Crystal record: AgTePS (Cc)

The starting structure is that of AgSbS2 (Cc), with Sb replaced by P and half of the S replaced by Te in one ordered arrangement.

How was it computed?
PBEsol: plane-wave DFT (VASP), gave the structure
PET-OMAD-S: machine-learned potential, relaxed for itself

Computing times, on virtual CPUs of a shared server
Method | k-points | One run
PBEsol (VASP) | 6×6×2 | not given
r2SCAN+D3(BJ) (GPAW) | 6×6×2 | 28 min on 8 CPUs
PET-OMAD-S | n/a | under 1 s on 1 CPU
One run is the wall time to compute the 16-atom cell from scratch, at fixed geometry with those k-points, plus any analysis of its bands, orbitals and charges, which differs between methods.

The formation energy's elemental references include orthorhombic P and the S8 molecule.

Where are the atoms?
Monoclinic, Cc (No. 9), with a = 13.237 Å, b = 4.358 Å, c = 12.587 Å, β = 94.1°
P 4a (0.2733, 0.056, 0.1355), 4a (0.2375, 0.626, 0.3574)
S 4a (0.3408, 0.034, 0.7972), 4a (0.1215, 0.094, 0.9167)
Ag 4a (0.4988, 0.620, 0.2705), 4a (0.0092, 0.508, 0.4715)
Te 4a (0.1458, 0.473, 0.1781), 4a (0.4089, 0.423, 0.0730)

What does the calculation predict?
Property | PBEsol | PET-OMAD-S
Formation energy (eV/atom) | 0.000 | 0.001
Bulk modulus (GPa) | 24 | 24
Shear modulus (GPa) | 13 | 12

What is known of its stability?
At 0 K, PBEsol finds no imaginary vibration at the zone centre.